Relaxed structures: Si3N4

The amount of O in Si3N4 was varied, by putting it in place of one N atom (site 2 of 2) in cells of 42, 28 and 14 atoms. In each cell the atoms and the lattice relaxed.

O substituting for N (site 2 of 2) in Si3N4 (P63/m), 4.17% O, spin-polarized, relaxed in PBEsol (Quantum ESPRESSO):
{"group": "P-6", "cell": {"a": 7.637, "c": 8.763}, "sites": [["N", "1c", "1/3", "2/3", 0], ["N", "2g", 0, 0, 0.1696], ["N", "2h", "1/3", "2/3", 0.3342], ["N", "3j", 0.336, 0.0329, 0], ["N", "3k", 0.3645, 0.3625, 0.5], ["N", "6l", 0.3349, 0.0322, 0.3332], ["N", "6l", 0.3675, 0.3641, 0.1669], ["O", "1b", 0, 0, 0.5], ["Si", "3j", 0.0733, 0.5653, 0], ["Si", "3k", 0.2706, 0.105, 0.5], ["Si", "6l", 0.074, 0.5656, 0.3332], ["Si", "6l", 0.2606, 0.1026, 0.1655]]}
